Tetragonal BaSrMo2O6 from first principles

The starting structure is that of SrMoO3 (Pm-3m), with 1/2 of the Sr replaced by Ba in one ordered arrangement.

PBEsol: plane-wave DFT (VASP), gave the structure
PET-OMat-S: machine-learned potential, relaxed for itself

Computing times, on virtual CPUs of a shared server
Method | k-points | One run
PBEsol (VASP) | 8×8×4 | 3.3 min on 1 CPU
r2SCAN (VASP) | 8×8×4 | 4.3 min on 2 CPUs
PET-OMat-S | n/a | under 1 s on 1 CPU
One run is the wall time to compute the 10-atom cell from scratch, at fixed geometry with those k-points, plus any analysis of its bands, orbitals and charges, which differs between methods.

A machine-learned potential finds that this structure, once disturbed, distorts and gains at least 7 meV per atom. The density of states is a broadened average over interpolated bands, and can be 20% or more from the value at the Fermi level itself.

Property | PBEsol | PET-OMat-S
Formation energy (eV/atom) | −2.534 | n/a
Volume per atom (Å³) | 12.68 | 13.79
Bulk modulus (GPa) | n/a | 151
Density of states at E_F (states/eV per atom) | 0.35 | n/a

It has no band gap in PBEsol, and the states at the Fermi level are mainly Mo d. With 10×10×5 k-points in place of 8×8×4, PBEsol gives a density of states at E_F of 0.38 states/eV per atom.

At 0 K, PET-OMat-S finds it unstable, with imaginary vibration at the zone centre (down to 93i cm⁻¹).

{"space_group": "P4/mmm (No. 123)", "abc_angstrom": [3.988, 3.988, 7.972], "angles": [90, 90, 90], "sites": [["O", "4i", 0, 0.5, 0.2427], ["O", "1a", 0, 0, 0], ["O", "1b", 0, 0, 0.5], ["Sr", "1c", 0.5, 0.5, 0], ["Mo", "2g", 0, 0, 0.2463], ["Ba", "1d", 0.5, 0.5, 0.5]]}